Relaxed structures: GeTe

The outermost plane of Te on both faces of a (10-10) film of GeTe was replaced by S or Se. The film has 8 atoms in its cell. They relaxed, at the in-plane lattice that an earlier step gave it.

A (10-10) film of GeTe, about 7 Å thick, relaxed in PBEsol:
8
Lattice="4.0892 0 0 0 7.1892 0 0 0 19.1297" pbc="T T F"
Te 0 1.797 6.525
Ge 2.045 0.203 7.791
Ge 2.045 3.392 7.791
Te 0 5.392 9.102
Te 2.045 1.797 10.028
Ge 0 3.798 11.339
Ge 0 6.986 11.339
Te 2.045 5.392 12.605

A (10-10) film of GeTe, about 7 Å thick, with S for the outermost Te, relaxed in PBEsol:
8
Lattice="4.0892 0 0 0 7.1892 0 0 0 19.0498" pbc="T T F"
S 0 1.797 7.044
Ge 2.045 0.335 7.836
Ge 2.045 3.26 7.836
Te 0 5.392 8.852
Te 2.045 1.797 10.198
Ge 0 3.929 11.213
Ge 0 6.854 11.213
S 2.045 5.392 12.006

A (10-10) film of GeTe, about 7 Å thick, with Se for the outermost Te, relaxed in PBEsol:
8
Lattice="4.0892 0 0 0 7.1892 0 0 0 19.0498" pbc="T T F"
Se 0 1.797 6.808
Ge 2.045 0.285 7.798
Ge 2.045 3.309 7.798
Te 0 5.392 8.941
Te 2.045 1.797 10.109
Ge 0 3.88 11.252
Ge 0 6.904 11.252
Se 2.045 5.392 12.242
